Relaxed structures: Ti2Ga

A uniaxial stress strained Ti2Ga along [11-20]. Positive strain is tensile. The atoms and the rest of the lattice relaxed, so that the only stress is the imposed one.

Ti2Ga (P63/mmc), -1% uniaxial strain along [11-20], relaxed in PBE (Quantum ESPRESSO):
{"group": "Cmcm", "cell": {"a": 4.484, "b": 7.881, "c": 5.477}, "sites": [["Ga", "4c", 0, 0.334, 0.25], ["Ti", "4a", 0, 0, 0], ["Ti", "4c", 0, 0.3342, 0.75]]}

Ti2Ga (P63/mmc), +1% uniaxial strain along [11-20], relaxed in PBE (Quantum ESPRESSO):
{"group": "Cmcm", "cell": {"a": 4.574, "b": 7.811, "c": 5.461}, "sites": [["Ga", "4c", 0, 0.3327, 0.75], ["Ti", "4a", 0, 0, 0], ["Ti", "4c", 0, 0.3325, 0.25]]}

Ti2Ga (P63/mmc), +2% uniaxial strain along [11-20], relaxed in PBE (Quantum ESPRESSO):
{"group": "Cmcm", "cell": {"a": 4.62, "b": 7.779, "c": 5.453}, "sites": [["Ga", "4c", 0, 0.332, 0.75], ["Ti", "4a", 0, 0, 0], ["Ti", "4c", 0, 0.3317, 0.25]]}

Ti2Ga (P63/mmc), +2% uniaxial strain along [11-20], other dimensions held, relaxed in PBE (Quantum ESPRESSO):
{"group": "Cmcm", "cell": {"a": 4.62, "b": 7.845, "c": 5.47}, "sites": [["Ga", "4c", 0, 0.3324, 0.75], ["Ti", "4a", 0, 0, 0], ["Ti", "4c", 0, 0.3322, 0.25]]}
